Cubic ZnCuMn4O8 from first principles

ZnCuMn4O8 was modelled from CuMn2O4 (I41/amd) by replacing 50% of the Cu by Ni in an ordered pattern, then replacing Ni by Fe, then replacing Fe by Zn.

How was it computed?
PBEsol: plane-wave DFT (VASP), gave the structure
MACE-MPA-0: machine-learned potential, relaxed for itself

Computing times, on virtual CPUs of a shared server
Method | k-points | One run
PBEsol (VASP) | 7×7×7 | 2.8 min on 6 CPUs
MACE-MPA-0 | n/a | under 1 s on 1 CPU
One run is the wall time to compute the 14-atom cell from scratch, at fixed geometry with those k-points, plus any analysis of its bands, orbitals and charges, which differs between methods.

A machine-learned potential finds that this structure, once disturbed, distorts and gains at least 31 meV per atom. The density of states is a broadened average over interpolated bands, and can be 20% or more from the value at the Fermi level itself. PBEsol often misses the gap of magnetic compounds like this one. The formation energy's elemental references include antiferromagnetic fcc Mn. Bulk ZnCuMn4O8 was computed with parallel spins. At its relaxed geometry under PBEsol, one antiparallel start ends about 110 meV per magnetic atom higher, and no other order was tried.

Where are the atoms?
The crystal is cubic, F-43m (No. 216), with a = 8.141 Å. Its sites are O 16e (0.138, 0.138, 0.362), 16e (0.112, 0.112, 0.888); Mn 16e (0.127, 0.127, 0.127); Zn 4d (1/4, 1/4, 3/4); Cu 4b (0, 0, 1/2).

What is known of its stability?
At 0 K, MACE-MPA-0 finds it unstable, with imaginary vibration at the zone centre (down to 284i cm⁻¹).

What does the calculation predict?
Property | Method and value
Formation energy (eV/atom) | PBEsol gives −1.584
Spin moment per atom (μB) | PBEsol gives 0.64
Volume per atom (Å³) | PBEsol gives 9.63, MACE-MPA-0 gives 11.22
Density of states within 0.4 eV of E_F (states/eV per atom) | PBEsol gives 0.47

It has no band gap in PBEsol, and the states at the Fermi level are mainly Mn d.